Monoclinic CuP2MoSe6 from first principles

This crystal was built from CuP2CrSe6 (C2) by replacing Cr by Mo, then rearranging the Mo and Cu atoms into a pattern of space group C2/m.

How was it computed?
The geometry is from r2SCAN+rVV10 (VASP, 500 eV cutoff) under symmetry constraints. Values from rev-vdW-DF2 (VASP) follow a separate relaxation.

Computing times, on virtual CPUs of a shared AMD EPYC server
Method | k-points | One run
r2SCAN+rVV10 (VASP) | 6×6×3 | not given
rev-vdW-DF2 (VASP) | 6×6×3 | not given
HSE06 (VASP) | 3×3×2 | not given
PBEsol+DMFT (w2dynamics) | 6×6×4 | 19 min on 16 CPUs
One run is the wall time to compute the 20-atom cell from scratch, at fixed geometry with those k-points, plus any analysis of its bands, orbitals and charges, which differs between methods. DMFT's k-points and times are for primitive cells, which can have fewer atoms, and one run covers its bands and all the iterations of its loop.

A machine-learned potential finds that this structure, once disturbed, distorts and gains at least 31 meV per atom. r2SCAN+rVV10 tends to overstate a metal's moments. The formation energy's elemental references include orthorhombic P. The density of states is a broadened average over interpolated bands, and can be 20% or more from the value at the Fermi level itself. The spins were started parallel, and another order may lie lower.

Where are the atoms?
data_CuP2MoSe6
_symmetry_space_group_name_H-M 'C2/m'
_symmetry_Int_Tables_number 12
_cell_length_a 5.938
_cell_length_b 11.255
_cell_length_c 13.203
_cell_angle_alpha 90
_cell_angle_beta 100.96
_cell_angle_gamma 90
loop_
_atom_site_label
_atom_site_fract_x
_atom_site_fract_y
_atom_site_fract_z
P1 0.0361 0 0.0847
P2 0.4776 0 0.4145
Mo1 0 0.3098 0
Cu1 0 0.1499 0.5
Se1 0.4123 0 0.1161
Se2 0.1069 0 0.3659
Se3 0.3845 0.3263 0.131
Se4 0.1364 0.3331 0.378

What is known of its stability?
In r2SCAN+rVV10 another ordering, of space group C2, lies 55 meV/atom lower.

What does the calculation predict?
Property | r2SCAN+rVV10 | rev-vdW-DF2
Formation energy (eV/atom) | −0.170 | −0.103
Spin moment per atom (μB) | 0.04 | 0.02
Volume per atom (Å³) | 21.66 | 21.68
Density of states within 0.4 eV of E_F (states/eV per atom) | 0.40 | 0.50

It has no band gap in r2SCAN+rVV10, and the states at the Fermi level are mainly Se p, Mo d and Cu d. Dynamical mean-field theory (PBEsol+DMFT in w2dynamics; U = 3.2 eV and J = 0.53 eV on Mo d; a static U of 2 eV on P p and 3 eV on Se p) describes the paramagnet at 600 K. Such results depend on U and J, and some true Mott insulators stay metals. The paramagnet is a Fermi liquid. It has a mass enhancement of 1.3 and no large unscreened d moment.